Relaxed structures from a DFT study of Ru on Ge's site in Ge (Fd-3m); neutral

They can include metastable forms, forms that only their symmetry keeps from distorting, and reference structures, such as a clean host or a free molecule. Many lattices were held, and may come from another functional.

A supercell with the defect (63 Ge and 1 Ru atoms), relaxed in r2SCAN:
64
Lattice="0 0 11.3609 0 -11.3609 0 11.3609 0 0" pbc="T T T"
Ru 0.71 -10.651 0.711
Ge 6.39 -10.651 0.711
Ge 3.54 -7.82 0.714
Ge 9.24 -7.82 0.707
Ge 0.71 -4.971 0.711
Ge 6.39 -4.971 0.712
Ge 3.541 -2.122 0.706
Ge 9.239 -2.122 0.715
Ge 10.697 -9.277 2.085
Ge 4.97 -9.23 2.131
Ge 2.13 -6.391 2.131
Ge 7.815 -6.394 2.134
Ge 10.65 -3.55 2.131
Ge 4.967 -3.547 2.134
Ge 2.085 -0.664 2.085
Ge 7.811 -0.711 2.131
Ge 9.239 -10.655 3.542
Ge 3.541 -10.647 3.542
Ge 0.714 -7.819 3.543
Ge 0.706 -2.122 3.542
Ge 6.39 -7.811 3.55
Ge 3.55 -4.971 3.551
Ge 9.232 -4.97 3.551
Ge 6.391 -2.129 3.551
Ge 2.131 -9.23 4.971
Ge 7.814 -9.229 4.968
Ge 4.971 -6.39 4.971
Ge 10.649 -6.394 4.968
Ge 7.81 -3.551 4.971
Ge 2.132 -3.547 4.968
Ge 4.967 -0.712 4.968
Ge 10.651 -0.711 4.971
Ge 0.71 -10.651 6.391
Ge 6.39 -10.651 6.392
Ge 3.55 -7.811 6.391
Ge 9.231 -7.811 6.392
Ge 0.71 -4.97 6.392
Ge 6.391 -4.97 6.391
Ge 3.549 -2.13 6.392
Ge 9.231 -2.13 6.391
Ge 4.967 -9.228 7.815
Ge 10.65 -9.231 7.811
Ge 2.133 -6.394 7.815
Ge 7.81 -6.39 7.811
Ge 4.971 -3.551 7.811
Ge 10.648 -3.547 7.815
Ge 2.13 -0.711 7.812
Ge 7.814 -0.713 7.815
Ge 3.541 -10.655 9.24
Ge 9.239 -10.647 9.24
Ge 0.706 -7.82 9.24
Ge 6.391 -7.811 9.232
Ge 3.55 -4.97 9.232
Ge 9.231 -4.971 9.232
Ge 0.713 -2.121 9.24
Ge 6.39 -2.13 9.232
Ge 4.967 -6.394 10.65
Ge 7.813 -3.548 10.649
Ge 2.083 -9.278 10.698
Ge 7.811 -9.23 10.651
Ge 10.651 -6.391 10.651
Ge 2.13 -3.55 10.651
Ge 4.97 -0.71 10.651
Ge 10.696 -0.664 10.698

A supercell with the defect (215 Ge and 1 Ru atoms), relaxed in r2SCAN:
216
Lattice="0 0 17.0413 0 -17.0413 0 17.0413 0 0" pbc="T T T"
Ru 0.711 -16.332 0.709
Ge 6.386 -16.332 0.709
Ge 12.077 -16.332 0.709
Ge 3.54 -13.503 0.711
Ge 9.231 -13.493 0.709
Ge 14.923 -13.503 0.707
Ge 0.711 -10.657 0.709
Ge 6.387 -10.655 0.711
Ge 12.075 -10.655 0.707
Ge 3.55 -7.811 0.709
Ge 9.231 -7.811 0.709
Ge 14.913 -7.811 0.709
Ge 0.711 -4.966 0.709
Ge 6.387 -4.967 0.707
Ge 12.075 -4.967 0.711
Ge 3.54 -2.12 0.707
Ge 9.231 -2.13 0.709
Ge 14.923 -2.12 0.711
Ge 16.381 -14.961 2.081
Ge 4.968 -14.908 2.133
Ge 10.652 -14.912 2.129
Ge 2.132 -12.072 2.133
Ge 7.81 -12.071 2.13
Ge 13.496 -12.076 2.132
Ge 4.969 -9.23 2.13
Ge 10.652 -9.232 2.131
Ge 16.332 -9.231 2.129
Ge 2.128 -6.388 2.129
Ge 7.808 -6.388 2.131
Ge 13.492 -6.39 2.13
Ge 4.964 -3.544 2.132
Ge 10.65 -3.548 2.13
Ge 16.328 -3.548 2.133
Ge 2.079 -0.659 2.081
Ge 7.809 -0.708 2.129
Ge 13.492 -0.711 2.133
Ge 3.54 -16.33 3.539
Ge 9.231 -16.332 3.548
Ge 14.923 -16.334 3.539
Ge 0.713 -13.503 3.539
Ge 6.391 -13.491 3.55
Ge 12.073 -13.493 3.548
Ge 3.551 -10.652 3.55
Ge 9.231 -10.652 3.549
Ge 14.914 -10.653 3.548
Ge 0.711 -7.811 3.548
Ge 6.391 -7.811 3.549
Ge 12.072 -7.811 3.549
Ge 3.549 -4.97 3.548
Ge 9.231 -4.97 3.549
Ge 14.911 -4.971 3.55
Ge 0.709 -2.12 3.539
Ge 6.39 -2.129 3.548
Ge 12.072 -2.131 3.55
Ge 2.132 -14.908 4.969
Ge 7.81 -14.911 4.97
Ge 13.496 -14.909 4.965
Ge 4.969 -12.071 4.971
Ge 10.651 -12.071 4.97
Ge 16.329 -12.076 4.965
Ge 2.129 -9.23 4.97
Ge 7.81 -9.23 4.971
Ge 13.491 -9.231 4.97
Ge 4.969 -6.389 4.97
Ge 10.65 -6.39 4.971
Ge 16.331 -6.39 4.97
Ge 2.131 -3.544 4.965
Ge 7.809 -3.549 4.97
Ge 13.491 -3.549 4.971
Ge 4.964 -0.711 4.965
Ge 10.65 -0.709 4.97
Ge 16.328 -0.711 4.969
Ge 0.711 -16.332 6.385
Ge 6.387 -16.33 6.386
Ge 12.075 -16.334 6.386
Ge 3.551 -13.491 6.39
Ge 9.231 -13.493 6.389
Ge 14.914 -13.493 6.389
Ge 0.713 -10.655 6.386
Ge 6.391 -10.652 6.389
Ge 12.072 -10.652 6.389
Ge 3.55 -7.811 6.389
Ge 9.231 -7.811 6.39
Ge 14.913 -7.811 6.389
Ge 0.709 -4.967 6.386
Ge 6.391 -4.971 6.389
Ge 12.072 -4.971 6.389
Ge 3.549 -2.129 6.389
Ge 9.231 -2.13 6.389
Ge 14.911 -2.131 6.39
Ge 4.969 -14.911 7.811
Ge 10.652 -14.91 7.809
Ge 16.332 -14.912 7.81
Ge 2.129 -12.071 7.811
Ge 7.81 -12.071 7.811
Ge 13.491 -12.071 7.81
Ge 4.969 -9.23 7.811
Ge 10.65 -9.23 7.811
Ge 16.33 -9.232 7.809
Ge 2.13 -6.388 7.809
Ge 7.81 -6.39 7.811
Ge 13.491 -6.39 7.811
Ge 4.969 -3.549 7.81
Ge 10.65 -3.549 7.811
Ge 16.331 -3.548 7.811
Ge 2.128 -0.708 7.81
Ge 7.808 -0.71 7.809
Ge 13.492 -0.709 7.811
Ge 3.55 -16.332 9.23
Ge 9.231 -16.332 9.23
Ge 14.913 -16.332 9.23
Ge 0.711 -13.493 9.23
Ge 6.391 -13.493 9.23
Ge 12.072 -13.493 9.23
Ge 3.55 -10.652 9.23
Ge 9.231 -10.652 9.23
Ge 14.913 -10.652 9.23
Ge 0.711 -7.811 9.23
Ge 6.391 -7.811 9.23
Ge 12.072 -7.811 9.23
Ge 3.55 -4.97 9.23
Ge 9.231 -4.971 9.23
Ge 14.913 -4.97 9.23
Ge 0.711 -2.13 9.23
Ge 6.391 -2.13 9.23
Ge 12.072 -2.13 9.23
Ge 2.128 -14.912 10.653
Ge 7.808 -14.91 10.653
Ge 13.492 -14.911 10.652
Ge 4.969 -12.071 10.653
Ge 10.65 -12.071 10.651
Ge 16.331 -12.071 10.652
Ge 2.13 -9.232 10.653
Ge 7.81 -9.23 10.652
Ge 13.491 -9.23 10.651
Ge 4.969 -6.39 10.651
Ge 10.65 -6.39 10.652
Ge 16.33 -6.388 10.653
Ge 2.129 -3.548 10.652
Ge 7.81 -3.549 10.651
Ge 13.491 -3.549 10.653
Ge 4.969 -0.709 10.652
Ge 10.652 -0.71 10.653
Ge 16.332 -0.708 10.653
Ge 0.711 -16.332 12.075
Ge 6.387 -16.334 12.074
Ge 12.075 -16.33 12.074
Ge 3.549 -13.493 12.072
Ge 9.231 -13.493 12.071
Ge 14.911 -13.491 12.07
Ge 0.709 -10.655 12.074
Ge 6.391 -10.652 12.071
Ge 12.072 -10.652 12.071
Ge 3.55 -7.811 12.071
Ge 9.231 -7.811 12.071
Ge 14.913 -7.811 12.071
Ge 0.713 -4.967 12.074
Ge 6.391 -4.971 12.071
Ge 12.072 -4.971 12.071
Ge 3.551 -2.131 12.07
Ge 9.231 -2.13 12.071
Ge 14.914 -2.129 12.072
Ge 4.964 -14.909 13.497
Ge 10.65 -14.911 13.493
Ge 16.328 -14.908 13.494
Ge 2.131 -12.076 13.497
Ge 7.809 -12.071 13.492
Ge 13.491 -12.071 13.492
Ge 4.969 -9.231 13.492
Ge 10.65 -9.23 13.492
Ge 16.331 -9.23 13.493
Ge 2.129 -6.39 13.493
Ge 7.81 -6.39 13.492
Ge 13.491 -6.389 13.492
Ge 4.969 -3.549 13.492
Ge 10.651 -3.549 13.492
Ge 16.329 -3.544 13.497
Ge 2.132 -0.711 13.494
Ge 7.81 -0.709 13.493
Ge 13.496 -0.711 13.497
Ge 3.54 -16.334 14.921
Ge 9.231 -16.332 14.912
Ge 14.923 -16.33 14.921
Ge 0.709 -13.503 14.921
Ge 6.39 -13.493 14.912
Ge 12.072 -13.491 14.91
Ge 3.549 -10.653 14.912
Ge 9.231 -10.652 14.911
Ge 14.911 -10.652 14.91
Ge 0.711 -7.811 14.912
Ge 6.391 -7.811 14.911
Ge 12.072 -7.811 14.911
Ge 3.551 -4.971 14.91
Ge 9.231 -4.97 14.911
Ge 14.914 -4.97 14.912
Ge 0.713 -2.12 14.921
Ge 6.391 -2.131 14.91
Ge 12.073 -2.129 14.912
Ge 7.809 -14.912 16.334
Ge 13.492 -14.908 16.33
Ge 4.964 -12.076 16.331
Ge 10.65 -12.071 16.332
Ge 16.328 -12.072 16.33
Ge 2.128 -9.231 16.334
Ge 7.808 -9.232 16.332
Ge 13.492 -9.23 16.332
Ge 4.969 -6.39 16.332
Ge 10.652 -6.388 16.332
Ge 16.332 -6.388 16.334
Ge 2.132 -3.548 16.33
Ge 7.81 -3.548 16.332
Ge 13.496 -3.544 16.331
Ge 4.968 -0.711 16.33
Ge 10.652 -0.708 16.334
Ge 2.079 -14.961 16.382
Ge 16.381 -0.659 16.382

A supercell with the defect (63 Ge and 1 Ru atoms), relaxed in HSE06 with r2SCAN's correction to the forces for the k-mesh:
64
Lattice="0 0 11.3504 0 -11.3504 0 11.3504 0 0" pbc="T T T"
Ru 0.714 -10.645 0.706
Ge 6.385 -10.642 0.708
Ge 3.537 -7.813 0.715
Ge 9.232 -7.814 0.707
Ge 0.71 -4.967 0.708
Ge 6.386 -4.967 0.709
Ge 3.54 -2.121 0.704
Ge 9.232 -2.119 0.715
Ge 10.688 -9.27 2.08
Ge 4.965 -9.221 2.129
Ge 2.126 -6.384 2.131
Ge 7.807 -6.388 2.131
Ge 4.962 -3.543 2.131
Ge 10.639 -3.547 2.129
Ge 2.084 -0.666 2.085
Ge 7.802 -0.708 2.13
Ge 3.538 -10.635 3.537
Ge 9.232 -10.644 3.536
Ge 0.712 -7.814 3.536
Ge 6.385 -7.805 3.546
Ge 3.547 -4.967 3.545
Ge 9.223 -4.966 3.546
Ge 0.703 -2.119 3.537
Ge 6.386 -2.129 3.545
Ge 2.126 -9.22 4.967
Ge 7.807 -9.219 4.962
Ge 4.965 -6.383 4.967
Ge 10.638 -6.388 4.963
Ge 2.13 -3.542 4.962
Ge 7.802 -3.546 4.967
Ge 4.961 -0.711 4.962
Ge 10.638 -0.707 4.966
Ge 0.71 -10.642 6.383
Ge 6.386 -10.642 6.384
Ge 3.548 -7.805 6.383
Ge 9.223 -7.804 6.384
Ge 0.711 -4.967 6.384
Ge 6.386 -4.967 6.383
Ge 3.547 -2.128 6.384
Ge 9.224 -2.129 6.383
Ge 4.962 -9.22 7.808
Ge 10.639 -9.221 7.804
Ge 2.13 -6.389 7.809
Ge 7.802 -6.383 7.804
Ge 4.965 -3.547 7.804
Ge 10.638 -3.543 7.807
Ge 2.127 -0.709 7.804
Ge 7.807 -0.712 7.808
Ge 3.539 -10.647 9.229
Ge 9.232 -10.636 9.231
Ge 0.702 -7.813 9.231
Ge 6.386 -7.805 9.222
Ge 3.548 -4.967 9.222
Ge 9.224 -4.967 9.221
Ge 0.715 -2.121 9.229
Ge 6.385 -2.129 9.222
Ge 7.802 -9.22 10.642
Ge 4.961 -6.388 10.64
Ge 10.638 -6.384 10.643
Ge 2.128 -3.547 10.641
Ge 7.807 -3.542 10.639
Ge 4.965 -0.709 10.641
Ge 2.084 -9.266 10.685
Ge 10.685 -0.665 10.686

A supercell with the defect (63 Ge and 1 Ru atoms), relaxed in PBEsol with r2SCAN's correction to the forces for the k-mesh:
64
Lattice="0 0 11.4023 0 -11.4023 0 11.4023 0 0" pbc="T T T"
Ru 0.714 -10.691 0.712
Ge 6.415 -10.691 0.712
Ge 3.552 -7.852 0.714
Ge 9.277 -7.852 0.709
Ge 0.714 -4.989 0.712
Ge 6.415 -4.989 0.712
Ge 3.552 -2.127 0.709
Ge 9.277 -2.127 0.714
Ge 4.986 -9.264 2.139
Ge 10.748 -9.322 2.08
Ge 2.137 -6.414 2.139
Ge 7.843 -6.417 2.142
Ge 4.983 -3.558 2.142
Ge 10.689 -3.561 2.139
Ge 2.078 -0.653 2.08
Ge 7.839 -0.712 2.139
Ge 3.552 -10.688 3.551
Ge 9.277 -10.693 3.551
Ge 0.716 -7.852 3.551
Ge 6.413 -7.841 3.562
Ge 3.563 -4.991 3.562
Ge 9.266 -4.988 3.562
Ge 0.711 -2.127 3.551
Ge 6.416 -2.138 3.562
Ge 2.137 -9.264 4.988
Ge 7.843 -9.261 4.985
Ge 4.988 -6.412 4.99
Ge 10.686 -6.417 4.985
Ge 2.14 -3.558 4.985
Ge 7.838 -3.563 4.99
Ge 4.983 -0.715 4.985
Ge 10.689 -0.712 4.988
Ge 0.714 -10.691 6.413
Ge 6.415 -10.691 6.413
Ge 3.563 -7.841 6.412
Ge 9.266 -7.841 6.414
Ge 0.714 -4.989 6.413
Ge 6.415 -4.989 6.413
Ge 3.563 -2.138 6.414
Ge 9.266 -2.138 6.412
Ge 4.983 -9.261 7.844
Ge 10.689 -9.264 7.841
Ge 2.14 -6.417 7.844
Ge 7.838 -6.412 7.84
Ge 4.988 -3.563 7.84
Ge 10.686 -3.558 7.844
Ge 2.137 -0.712 7.841
Ge 7.843 -0.715 7.844
Ge 3.552 -10.693 9.275
Ge 9.277 -10.688 9.275
Ge 0.711 -7.852 9.275
Ge 6.416 -7.841 9.264
Ge 3.563 -4.988 9.264
Ge 9.266 -4.991 9.264
Ge 0.716 -2.127 9.275
Ge 6.413 -2.138 9.264
Ge 2.078 -9.322 10.75
Ge 7.839 -9.264 10.691
Ge 4.983 -6.417 10.688
Ge 10.689 -6.414 10.691
Ge 2.137 -3.561 10.691
Ge 7.843 -3.558 10.688
Ge 4.986 -0.712 10.691
Ge 10.748 -0.653 10.75
